Relaxed structures: La3Rh9P2

In La3Rh9P2, one P atom in 4 was replaced by S or As. All runs used one cell of 28 atoms, in which the atoms and the lattice relaxed.

La3Rh9P2 (P-3m1), relaxed in HSE06:
{"group": "P-3m1", "cell": {"a": 6.113, "c": 7.412}, "sites": [["La", "1a", 0, 0, 0], ["La", "2d", "1/3", "2/3", 0.6618], ["P", "2d", "1/3", "2/3", 0.1994], ["Rh", "3e", 0, 0.5, 0], ["Rh", "6i", 0.1526, 0.3053, 0.3436]]}

La3Rh9P2 (P-3m1), relaxed in HISS:
{"group": "P-3m1", "cell": {"a": 6.097, "c": 7.405}, "sites": [["La", "1a", 0, 0, 0], ["La", "2d", "1/3", "2/3", 0.6616], ["P", "2d", "1/3", "2/3", 0.1983], ["Rh", "3e", 0, 0.5, 0], ["Rh", "6i", 0.1536, 0.3072, 0.3429]]}

S substituting for P in La3Rh9P2 (P-3m1), 1 in 4, relaxed in r2SCAN:
28
Lattice="6.162 0 0 -3.081 5.3365 0 0 0 14.795" pbc="T T T"
La 0 0 0.003
Rh -1.532 2.673 0.012
Rh 1.532 2.673 0.012
Rh 0 5.327 0.012
P 3.081 1.779 1.497
Rh 1.39 0.802 2.55
Rh 4.772 0.802 2.55
La 0 3.558 2.485
Rh 3.081 3.732 2.55
Rh 0 1.602 4.857
La 3.081 1.779 4.882
Rh -1.694 4.535 4.857
Rh 1.694 4.535 4.857
S 0 3.558 5.87
La 0 0 7.433
Rh -1.533 2.673 7.385
Rh 1.533 2.673 7.385
Rh 0 5.328 7.385
P 3.081 1.779 8.877
Rh 1.395 0.805 9.945
Rh 4.767 0.805 9.945
La 0 3.558 9.907
Rh 3.081 3.726 9.945
Rh 0 1.604 12.247
Rh -1.692 4.534 12.247
Rh 1.692 4.534 12.247
La 3.081 1.779 12.306
P 0 3.558 13.291

S substituting for P in La3Rh9P2 (P-3m1), 1 in 4, relaxed in PBEsol:
28
Lattice="6.1151 0 0 -3.0575 5.2958 0 0 0 14.6503" pbc="T T T"
La 0 0 0.003
Rh -1.524 2.651 0.01
Rh 1.524 2.651 0.01
Rh 0 5.29 0.01
P 3.058 1.765 1.488
Rh 1.373 0.793 2.53
Rh 4.742 0.793 2.53
La 0 3.531 2.463
Rh 3.058 3.71 2.53
Rh 0 1.588 4.815
La 3.058 1.765 4.832
Rh -1.682 4.502 4.815
Rh 1.682 4.502 4.815
S 0 3.531 5.813
Rh -1.518 2.654 7.306
Rh 1.518 2.654 7.306
Rh 0 5.283 7.306
La 0 0 7.358
P 3.058 1.765 8.788
Rh 1.379 0.796 9.847
Rh 4.736 0.796 9.847
La 0 3.531 9.811
Rh 3.058 3.703 9.847
Rh 0 1.586 12.126
Rh -1.684 4.503 12.126
Rh 1.684 4.503 12.126
La 3.058 1.765 12.182
P 0 3.531 13.162

S substituting for P in La3Rh9P2 (P-3m1), 1 in 4, relaxed in HSE06:
28
Lattice="6.1169 0 0 -3.0585 5.2974 0 0 0 14.8025" pbc="T T T"
La 0 0 0.002
Rh -1.524 2.652 0.01
Rh 1.524 2.652 0.01
Rh 0 5.291 0.01
P 3.058 1.766 1.478
Rh 1.399 0.808 2.546
Rh 4.718 0.808 2.546
La 0 3.532 2.489
Rh 3.058 3.682 2.546
Rh 0 1.621 4.875
La 3.058 1.766 4.874
Rh -1.654 4.487 4.875
Rh 1.654 4.487 4.875
S 0 3.532 5.904
La 0 0 7.436
Rh -1.523 2.652 7.382
Rh 1.523 2.652 7.382
Rh 0 5.29 7.382
P 3.058 1.766 8.863
Rh 1.404 0.811 9.938
Rh 4.713 0.811 9.938
La 0 3.532 9.92
Rh 3.058 3.676 9.938
Rh 0 1.617 12.261
La 3.058 1.766 12.301
Rh -1.658 4.489 12.261
Rh 1.658 4.489 12.261
P 0 3.532 13.323

S substituting for P in La3Rh9P2 (P-3m1), 1 in 4, relaxed in HISS:
28
Lattice="6.1039 0 0 -3.052 5.2862 0 0 0 14.7761" pbc="T T T"
La 0 0 0.002
Rh -1.52 2.647 0.01
Rh 1.52 2.647 0.01
Rh 0 5.279 0.01
P 3.052 1.762 1.467
Rh 1.405 0.811 2.535
Rh 4.698 0.811 2.535
La 0 3.524 2.485
Rh 3.052 3.663 2.535
Rh 0 1.627 4.871
La 3.052 1.762 4.868
Rh -1.643 4.473 4.871
Rh 1.643 4.473 4.871
S 0 3.524 5.896
La 0 0 7.424
Rh -1.517 2.648 7.373
Rh 1.517 2.648 7.373
Rh 0 5.276 7.373
P 3.052 1.762 8.839
Rh 1.41 0.814 9.915
Rh 4.694 0.814 9.915
La 0 3.524 9.903
Rh 3.052 3.658 9.915
Rh 0 1.623 12.244
Rh -1.646 4.474 12.244
Rh 1.646 4.474 12.244
La 3.052 1.762 12.278
P 0 3.524 13.306

As substituting for P in La3Rh9P2 (P-3m1), 1 in 4, relaxed in r2SCAN:
28
Lattice="6.1788 0 0 -3.0894 5.351 0 0 0 14.9031" pbc="T T T"
P 3.089 1.784 1.474
Rh 1.396 0.806 2.514
Rh 4.782 0.806 2.514
La 0 3.567 2.471
Rh 3.089 3.739 2.514
Rh 0 1.555 4.773
Rh -1.743 4.573 4.773
Rh 1.743 4.573 4.773
La 3.089 1.784 4.952
As 0 3.567 5.959
La 0 0 7.444
Rh 3.089 0.038 7.561
Rh 1.577 2.657 7.561
Rh 4.601 2.657 7.561
P 3.089 1.784 9.064
La 0 3.567 10.001
Rh 1.375 0.794 10.055
Rh 4.803 0.794 10.055
Rh 3.089 3.763 10.055
Rh 0 1.602 12.348
Rh -1.702 4.55 12.348
Rh 1.702 4.55 12.348
La 3.089 1.784 12.401
P 0 3.567 13.375
La 0 0 14.885
Rh -1.537 2.68 14.889
Rh 1.537 2.68 14.889
Rh 0 5.342 14.889

As substituting for P in La3Rh9P2 (P-3m1), 1 in 4, relaxed in PBEsol:
28
Lattice="6.1358 0 0 -3.0679 5.3138 0 0 0 14.7476" pbc="T T T"
P 3.068 1.771 1.462
La 0 3.543 2.448
Rh 1.38 0.797 2.491
Rh 4.756 0.797 2.491
Rh 3.068 3.72 2.491
Rh 0 1.542 4.729
Rh -1.732 4.543 4.729
Rh 1.732 4.543 4.729
La 3.068 1.771 4.896
As 0 3.543 5.901
La 0 0 7.362
Rh 3.068 0.04 7.478
Rh 1.568 2.637 7.478
Rh 4.567 2.637 7.478
P 3.068 1.771 8.975
Rh 1.359 0.784 9.948
Rh 4.777 0.784 9.948
La 0 3.543 9.898
Rh 3.068 3.745 9.948
Rh 0 1.584 12.218
Rh -1.696 4.522 12.218
Rh 1.696 4.522 12.218
La 3.068 1.771 12.267
P 0 3.543 13.234
La 0 0 14.73
Rh -1.528 2.66 14.732
Rh 1.528 2.66 14.732
Rh 0 5.307 14.732

As substituting for P in La3Rh9P2 (P-3m1), 1 in 4, relaxed in HSE06:
28
Lattice="6.1378 0 0 -3.0689 5.3155 0 0 0 14.8946" pbc="T T T"
P 3.069 1.772 1.448
Rh 1.409 0.814 2.504
Rh 4.728 0.814 2.504
La 0 3.544 2.485
Rh 3.069 3.688 2.504
Rh 0 1.564 4.788
Rh -1.715 4.534 4.788
Rh 1.715 4.534 4.788
La 3.069 1.772 4.937
As 0 3.544 5.975
La 0 0 7.444
Rh 3.069 0.036 7.548
Rh 1.566 2.64 7.548
Rh 4.572 2.64 7.548
P 3.069 1.772 9.025
Rh 1.39 0.802 10.038
Rh 4.748 0.802 10.038
La 0 3.544 10.002
Rh 3.069 3.711 10.038
Rh 0 1.617 12.352
La 3.069 1.772 12.386
Rh -1.669 4.507 12.352
Rh 1.669 4.507 12.352
P 0 3.544 13.395
La 0 0 14.878
Rh -1.527 2.662 14.883
Rh 1.527 2.662 14.883
Rh 0 5.307 14.883

As substituting for P in La3Rh9P2 (P-3m1), 1 in 4, relaxed in HISS:
28
Lattice="6.1214 0 0 -3.0607 5.3013 0 0 0 14.8786" pbc="T T T"
P 3.061 1.767 1.439
Rh 1.414 0.816 2.497
Rh 4.708 0.816 2.497
La 0 3.534 2.489
Rh 3.061 3.669 2.497
Rh 0 1.572 4.792
Rh -1.7 4.516 4.792
Rh 1.7 4.516 4.792
La 3.061 1.767 4.927
As 0 3.534 5.981
La 0 0 7.43
Rh 3.061 0.038 7.537
Rh 1.563 2.632 7.537
Rh 4.558 2.632 7.537
P 3.061 1.767 9.006
Rh 1.395 0.805 10.022
Rh 4.726 0.805 10.022
La 0 3.534 9.992
Rh 3.061 3.69 10.022
Rh 0 1.624 12.343
Rh -1.654 4.489 12.343
Rh 1.654 4.489 12.343
La 3.061 1.767 12.371
P 0 3.534 13.393
La 0 0 14.863
Rh -1.525 2.654 14.865
Rh 1.525 2.654 14.865
Rh 0 5.295 14.865
